Relaxed structures: Zn2Sn2Bi3As

In Zn2Sn2Bi3As, every Sn atom was replaced by Ge or Pb. Each began in the structure of Zn2Sn2Bi3As, and the atoms and the lattice relaxed within its symmetry.

Zn2Sn2Bi3As (C2), relaxed in r2SCAN (our DFT code):
{"group": "C2", "cell": {"a": 14.197, "b": 6.367, "c": 6.316, "beta": 116.02}, "sites": [["As", "2a", 0, 0.7555, 0], ["Bi", "2b", 0, 0.2182, 0.5], ["Bi", "4c", 0.2493, 0.2494, 0.2868], ["Sn", "4c", 0.1226, 0.5098, 0.8821], ["Zn", "4c", 0.1134, 0.9747, 0.3337]]}

Zn2Sn2Bi3As (C2), relaxed in SG4 (VASP):
{"group": "C2", "cell": {"a": 14.07, "b": 6.33, "c": 6.256, "beta": 115.65}, "sites": [["As", "2a", 0, 0.7495, 0], ["Bi", "2b", 0, 0.2125, 0.5], ["Bi", "4c", 0.249, 0.2563, 0.2916], ["Sn", "4c", 0.1236, 0.5085, 0.877], ["Zn", "4c", 0.1123, 0.975, 0.3242]]}

Zn2Sn2Bi3As (C2), relaxed in HSE06 (our DFT code):
{"group": "C2", "cell": {"a": 14.193, "b": 6.385, "c": 6.325, "beta": 115.97}, "sites": [["As", "2a", 0, 0.7517, 0], ["Bi", "2b", 0, 0.2221, 0.5], ["Bi", "4c", 0.2493, 0.2498, 0.283], ["Sn", "4c", 0.1227, 0.5092, 0.8817], ["Zn", "4c", 0.1136, 0.9749, 0.3341]]}

Zn2Sn2Bi3As (C2), relaxed in HSEsol+SOC (our DFT code):
{"group": "C2", "cell": {"a": 14.085, "b": 6.308, "c": 6.27, "beta": 115.97}, "sites": [["As", "2a", 0, 0.7536, 0], ["Bi", "2b", 0, 0.2184, 0.5], ["Bi", "4c", 0.2492, 0.2505, 0.2853], ["Sn", "4c", 0.1224, 0.5096, 0.8809], ["Zn", "4c", 0.1136, 0.9747, 0.3338]]}

Zn2Sn2Bi3As (C2), relaxed in LDA (CP2K):
{"group": "C2", "cell": {"a": 13.942, "b": 6.256, "c": 6.213, "beta": 116.04}, "sites": [["As", "2a", 0, 0.7575, 0], ["Bi", "2b", 0, 0.2186, 0.5], ["Bi", "4c", 0.2493, 0.2485, 0.285], ["Sn", "4c", 0.1224, 0.5092, 0.8824], ["Zn", "4c", 0.1145, 0.9751, 0.3377]]}

Zn2Ge2Bi3As (C2), relaxed in PBEsol (our DFT code):
{"group": "C2", "cell": {"a": 13.543, "b": 6.175, "c": 6.091, "beta": 115.66}, "sites": [["As", "2a", 0, 0.7355, 0], ["Bi", "2b", 0, 0.2394, 0.5], ["Bi", "4c", 0.2492, 0.2516, 0.2669], ["Ge", "4c", 0.1217, 0.5103, 0.8829], ["Zn", "4c", 0.1131, 0.9715, 0.3331]]}

Zn2Ge2Bi3As (C2), relaxed in SG4 (VASP):
{"group": "C2", "cell": {"a": 13.496, "b": 6.176, "c": 6.076, "beta": 115.57}, "sites": [["As", "2a", 0, 0.7311, 0], ["Bi", "2b", 0, 0.238, 0.5], ["Bi", "4c", 0.2495, 0.2547, 0.2681], ["Ge", "4c", 0.1221, 0.5097, 0.8809], ["Zn", "4c", 0.1124, 0.9718, 0.3279]]}

Zn2Ge2Bi3As (C2), relaxed in HSE06 (our DFT code):
{"group": "C2", "cell": {"a": 13.605, "b": 6.224, "c": 6.142, "beta": 115.95}, "sites": [["As", "2a", 0, 0.7321, 0], ["Bi", "2b", 0, 0.2445, 0.5], ["Bi", "4c", 0.2496, 0.2501, 0.261], ["Ge", "4c", 0.1214, 0.5099, 0.8834], ["Zn", "4c", 0.1139, 0.9725, 0.3354]]}

Zn2Ge2Bi3As (C2), relaxed in HSEsol+SOC (our DFT code):
{"group": "C2", "cell": {"a": 13.519, "b": 6.146, "c": 6.084, "beta": 115.81}, "sites": [["As", "2a", 0, 0.7341, 0], ["Bi", "2b", 0, 0.241, 0.5], ["Bi", "4c", 0.2494, 0.2508, 0.2633], ["Ge", "4c", 0.1212, 0.5103, 0.8829], ["Zn", "4c", 0.1138, 0.9721, 0.3353]]}

Zn2Pb2Bi3As (C2), relaxed in PBEsol (our DFT code):
{"group": "C2", "cell": {"a": 14.282, "b": 6.413, "c": 6.332, "beta": 115.22}, "sites": [["As", "2a", 0, 0.7605, 0], ["Bi", "2b", 0, 0.2057, 0.5], ["Bi", "4c", 0.247, 0.2568, 0.3058], ["Pb", "4c", 0.1259, 0.5085, 0.8777], ["Zn", "4c", 0.1107, 0.9725, 0.3245]]}

Zn2Pb2Bi3As (C2), relaxed in SG4 (VASP):
{"group": "C2", "cell": {"a": 14.177, "b": 6.411, "c": 6.313, "beta": 114.91}, "sites": [["As", "2a", 0, 0.7496, 0], ["Bi", "2b", 0, 0.1984, 0.5], ["Bi", "4c", 0.2456, 0.267, 0.309], ["Pb", "4c", 0.1273, 0.507, 0.8693], ["Zn", "4c", 0.1097, 0.9728, 0.3115]]}

Zn2Pb2Bi3As (C2), relaxed in HSE06 (our DFT code):
{"group": "C2", "cell": {"a": 14.444, "b": 6.455, "c": 6.387, "beta": 115.61}, "sites": [["As", "2a", 0, 0.7586, 0], ["Bi", "2b", 0, 0.2114, 0.5], ["Bi", "4c", 0.2483, 0.2529, 0.2968], ["Pb", "4c", 0.1246, 0.5086, 0.8793], ["Zn", "4c", 0.1119, 0.9743, 0.3289]]}

Zn2Pb2Bi3As (C2), relaxed in HSEsol+SOC (our DFT code):
{"group": "C2", "cell": {"a": 14.335, "b": 6.369, "c": 6.362, "beta": 115.76}, "sites": [["As", "2a", 0, 0.7592, 0], ["Bi", "2b", 0, 0.2047, 0.5], ["Bi", "4c", 0.2483, 0.256, 0.2981], ["Pb", "4c", 0.1239, 0.5084, 0.8759], ["Zn", "4c", 0.1119, 0.9744, 0.3257]]}

Zn2Pb2Bi3As (C2), relaxed in LDA (CP2K):
{"group": "C2", "cell": {"a": 14.1, "b": 6.309, "c": 6.261, "beta": 115.75}, "sites": [["As", "2a", 0, 0.7634, 0], ["Bi", "2b", 0, 0.2099, 0.5], ["Bi", "4c", 0.2486, 0.2512, 0.295], ["Pb", "4c", 0.1236, 0.5085, 0.8803], ["Zn", "4c", 0.1136, 0.9745, 0.334]]}

Zn2Ge2Bi3As (C2), held on the lattice of Zn2Sn2Bi3As, relaxed in r2SCAN (our DFT code):
{"group": "C2", "cell": {"a": 14.197, "b": 6.368, "c": 6.315, "beta": 116.0}, "sites": [["As", "2a", 0, 0.7364, 0], ["Bi", "2b", 0, 0.2444, 0.5], ["Bi", "4c", 0.2495, 0.2476, 0.2605], ["Ge", "4c", 0.1206, 0.5115, 0.885], ["Zn", "4c", 0.1145, 0.9714, 0.3371]]}

Zn2Ge2Bi3As (C2), held on the lattice of Zn2Sn2Bi3As, relaxed in PBEsol (our DFT code):
{"group": "C2", "cell": {"a": 14.113, "b": 6.333, "c": 6.271, "beta": 115.78}, "sites": [["As", "2a", 0, 0.7376, 0], ["Bi", "2b", 0, 0.2427, 0.5], ["Bi", "4c", 0.2493, 0.2485, 0.2627], ["Ge", "4c", 0.1208, 0.5111, 0.8846], ["Zn", "4c", 0.1141, 0.971, 0.3364]]}

Zn2Ge2Bi3As (C2), held on the lattice of Zn2Sn2Bi3As, relaxed in SG4 (VASP):
{"group": "C2", "cell": {"a": 14.07, "b": 6.33, "c": 6.254, "beta": 115.64}, "sites": [["As", "2a", 0, 0.7358, 0], ["Bi", "2b", 0, 0.2437, 0.5], ["Bi", "4c", 0.2492, 0.2492, 0.2629], ["Ge", "4c", 0.121, 0.5112, 0.8846], ["Zn", "4c", 0.1136, 0.9706, 0.3351]]}

Zn2Ge2Bi3As (C2), held on the lattice of Zn2Sn2Bi3As, relaxed in HSE06 (our DFT code):
{"group": "C2", "cell": {"a": 14.195, "b": 6.384, "c": 6.325, "beta": 115.97}, "sites": [["As", "2a", 0, 0.7325, 0], ["Bi", "2b", 0, 0.248, 0.5], ["Bi", "4c", 0.2496, 0.2481, 0.2567], ["Ge", "4c", 0.1207, 0.5107, 0.8843], ["Zn", "4c", 0.1149, 0.9718, 0.3373]]}

Zn2Ge2Bi3As (C2), held on the lattice of Zn2Sn2Bi3As, relaxed in HSEsol+SOC (our DFT code):
{"group": "C2", "cell": {"a": 14.085, "b": 6.308, "c": 6.271, "beta": 115.98}, "sites": [["As", "2a", 0, 0.7347, 0], ["Bi", "2b", 0, 0.2437, 0.5], ["Bi", "4c", 0.2495, 0.2489, 0.2596], ["Ge", "4c", 0.1203, 0.5115, 0.884], ["Zn", "4c", 0.1144, 0.9713, 0.3365]]}
